Crystal record: MnFePd3Ni3 (C2/m)

The starting structure is that of Ni3Fe (Pm-3m), with 1/2 of the Fe replaced by Mn and 1/2 of the Ni replaced by Pd in one ordered arrangement.

We optimised the atoms and lattice with plane-wave PBEsol in our DFT code, keeping the symmetry. For comparison we relaxed it with the machine-learned potential SevenNet-0 and r2SCAN (our DFT code).

Computing times, on virtual CPUs of a shared AMD EPYC server
Method | k-points | One run
PBEsol (our DFT code) | 9×9×9 | 1.8 min on 2 CPUs
r2SCAN (our DFT code) | 9×9×9 | 1.7 min on 2 CPUs
TASK (VASP) | 9×9×9 | not given
HSE06 (our DFT code) | 7×7×7 | 1.9 min on 12 CPUs
SevenNet-0 | n/a | under 1 s on 1 CPU
PBEsol+DMFT (w2dynamics) | 8×8×8 | not given
One run is the wall time to compute the 8-atom cell from scratch, at fixed geometry with those k-points, plus any analysis of its bands, orbitals and charges, which differs between methods. DMFT's k-points and times are for primitive cells, which can have fewer atoms, and one run covers its bands and all the iterations of its loop.

The formation energy's elemental references include antiferromagnetic fcc Mn. The density of states is a broadened average over interpolated bands, and can be 20% or more from the value at the Fermi level itself. Bulk MnFePd3Ni3 was computed with parallel spins. At its relaxed geometry under PBEsol, the lower of two antiparallel starts ends about 65 meV per magnetic atom higher, and no other order was tried.

data_MnFePd3Ni3
_symmetry_space_group_name_H-M 'C2/m'
_symmetry_Int_Tables_number 12
_cell_length_a 7.289
_cell_length_b 7.44
_cell_length_c 5.194
_cell_angle_alpha 90
_cell_angle_beta 134.56
_cell_angle_gamma 90
loop_
_atom_site_label
_atom_site_fract_x
_atom_site_fract_y
_atom_site_fract_z
Mn1 0 0.5 0
Fe1 0 0 0
Ni1 0.25 0.25 0.5
Ni2 0 0.5 0.5
Pd1 0.25 0.25 0
Pd2 0 0 0.5

Formation energy (eV/atom): PBEsol gives −0.067, SevenNet-0 gives −0.057, r2SCAN gives −0.174
Spin moment per atom (μB): PBEsol gives 1.21, r2SCAN gives 1.30
Volume per atom (Å³): PBEsol gives 12.54, SevenNet-0 gives 13.01, r2SCAN gives 12.91
Bulk modulus (GPa): PBEsol gives 199, SevenNet-0 gives 122, r2SCAN gives 184
Density of states at E_F (states/eV per atom): PBEsol gives 0.72, r2SCAN gives 0.56

It has no band gap in PBEsol, and the states at the Fermi level are mainly Ni d and Pd d. r2SCAN-L in the program VASP has no result, as it failed a test of convergence. Dynamical mean-field theory (PBEsol+DMFT in w2dynamics; U = 6.6 eV and J = 0.82 eV on Fe d; U = 6 eV and J = 0.76 eV on Mn d; U = 8.5 eV and J = 0.93 eV on Ni d; U = 5.1 eV and J = 0.7 eV on Pd d) describes the paramagnet at 600 K. Such results depend on U and J. The paramagnet is a bad metal, in which d electrons of Mn and Fe scatter too strongly to form quasiparticles, so it has no mass enhancement. It has unscreened d moments of up to 3.8 μB.

At 0 K, PBEsol finds no imaginary vibration at the zone centre.